Relaxed structures: WGa4

One point defect at a time was put into WGa4: W-on-Ga antisite; Ga interstitial. The perfect cell has 25 atoms. Its lattice was held, and the atoms relaxed.

A neutral W-on-Ga antisite in WGa4 (Im-3m), 25-atom cell, spin-polarized, relaxed in r2SCAN:
{"group": "C2/m", "cell": {"a": 14.315, "b": 8.265, "c": 9.692, "beta": 119.5}, "sites": [["Ga", "2b", 0, 0.5, 0], ["Ga", "4e", 0.25, 0.25, 0], ["Ga", "4i", 0.0956, 0, 0.8009], ["Ga", "4i", 0.0973, 0.5, 0.798], ["Ga", "4i", 0.1974, 0.5, 0.5972], ["Ga", "4i", 0.2006, 0, 0.6062], ["Ga", "8j", 0.0505, 0.2495, 0.4001], ["Ga", "8j", 0.146, 0.2466, 0.1974], ["W", "2a", 0, 0, 0], ["W", "2c", 0, 0, 0.5], ["W", "4i", 0.1007, 0.5, 0.2995], ["W", "4i", 0.2045, 0, 0.1033]]}

A neutral W-on-Ga antisite in WGa4 (Im-3m), 25-atom cell, spin-polarized, relaxed in PBEsol:
{"group": "C2/m", "cell": {"a": 14.268, "b": 8.238, "c": 9.66, "beta": 119.5}, "sites": [["Ga", "2b", 0, 0.5, 0], ["Ga", "4e", 0.25, 0.25, 0], ["Ga", "4i", 0.0904, 0, 0.7999], ["Ga", "4i", 0.0982, 0.5, 0.7972], ["Ga", "4i", 0.1989, 0.5, 0.5978], ["Ga", "4i", 0.2012, 0, 0.6099], ["Ga", "8j", 0.0514, 0.2501, 0.4024], ["Ga", "8j", 0.1421, 0.2455, 0.1954], ["W", "2a", 0, 0, 0], ["W", "2c", 0, 0, 0.5], ["W", "4i", 0.1002, 0.5, 0.2998], ["W", "4i", 0.2026, 0, 0.1024]]}

A neutral Ga interstitial in WGa4 (Im-3m), 25-atom cell, relaxed in r2SCAN:
{"group": "C2/m", "cell": {"a": 14.315, "b": 8.265, "c": 9.692, "beta": 119.5}, "sites": [["Ga", "2b", 0, 0.5, 0], ["Ga", "2c", 0, 0, 0.5], ["Ga", "2d", 0, 0.5, 0.5], ["Ga", "4f", 0.25, 0.25, 0.5], ["Ga", "4i", 0.0996, 0, 0.2997], ["Ga", "4i", 0.1082, 0.5, 0.3214], ["Ga", "4i", 0.2029, 0, 0.1062], ["Ga", "4i", 0.2155, 0.5, 0.1068], ["Ga", "8j", 0.0539, 0.2329, 0.893], ["Ga", "8j", 0.1473, 0.2526, 0.6972], ["W", "2a", 0, 0, 0], ["W", "4i", 0.0956, 0.5, 0.8055], ["W", "4i", 0.1965, 0, 0.5966]]}

A neutral Ga interstitial in WGa4 (Im-3m), 25-atom cell, relaxed in PBEsol:
{"group": "C2/m", "cell": {"a": 14.268, "b": 8.238, "c": 9.66, "beta": 119.5}, "sites": [["Ga", "2a", 0, 0, 0], ["Ga", "2b", 0, 0.5, 0], ["Ga", "2c", 0, 0, 0.5], ["Ga", "4e", 0.25, 0.25, 0], ["Ga", "4i", 0.1001, 0.5, 0.7999], ["Ga", "4i", 0.108, 0, 0.8227], ["Ga", "4i", 0.203, 0.5, 0.6083], ["Ga", "4i", 0.2172, 0, 0.6065], ["Ga", "8j", 0.0552, 0.2684, 0.3924], ["Ga", "8j", 0.1476, 0.2464, 0.1959], ["W", "2d", 0, 0.5, 0.5], ["W", "4i", 0.0957, 0, 0.3057], ["W", "4i", 0.1968, 0.5, 0.097]]}
